Relaxed structures: GeSi5

In GeSi5, a fraction x of the Ge atoms was replaced by C. Every composition used one cell of 12 atoms with 2 of these sites, and the atoms and the lattice relaxed.

GeSi5 (C2/m), relaxed in PBEsol (VASP):
{"group": "C2/m", "cell": {"a": 20.089, "b": 3.87, "c": 6.698, "beta": 109.46}, "sites": [["Ge", "4i", 0.0644, 0.5, 0.5647], ["Si", "4i", 0.0625, 0, 0.0621], ["Si", "4i", 0.1053, 0.5, 0.9434], ["Si", "4i", 0.1055, 0, 0.4341], ["Si", "4i", 0.2292, 0, 0.5613], ["Si", "4i", 0.2299, 0.5, 0.0644]]}

GeCSi10 (Cm), relaxed in PBEsol (VASP):
{"group": "Cm", "cell": {"a": 19.479, "b": 3.72, "c": 6.479, "beta": 109.41}, "sites": [["C", "2a", 0.0642, 0.5, 0.5686], ["Ge", "2a", 0.4529, 0, 0.4554], ["Si", "2a", 0.0633, 0, 0.0604], ["Si", "2a", 0.0962, 0, 0.4643], ["Si", "2a", 0.0979, 0.5, 0.8911], ["Si", "2a", 0.2242, 0.5, 0.0507], ["Si", "2a", 0.2253, 0, 0.5701], ["Si", "2a", 0.2665, 0.5, 0.4299], ["Si", "2a", 0.2745, 0, 0.9482], ["Si", "2a", 0.3962, 0.5, 0.5577], ["Si", "2a", 0.4002, 0, 0.0714], ["Si", "2a", 0.4377, 0.5, 0.9323]]}

CSi5 (C2/m), relaxed in PBEsol (VASP):
{"group": "C2/m", "cell": {"a": 18.701, "b": 3.558, "c": 6.284, "beta": 109.53}, "sites": [["C", "4i", 0.0456, 0.5, 0.5453], ["Si", "4i", 0.0644, 0, 0.0674], ["Si", "4i", 0.09, 0, 0.4641], ["Si", "4i", 0.0906, 0.5, 0.8741], ["Si", "4i", 0.2193, 0.5, 0.0387], ["Si", "4i", 0.2279, 0, 0.5764]]}
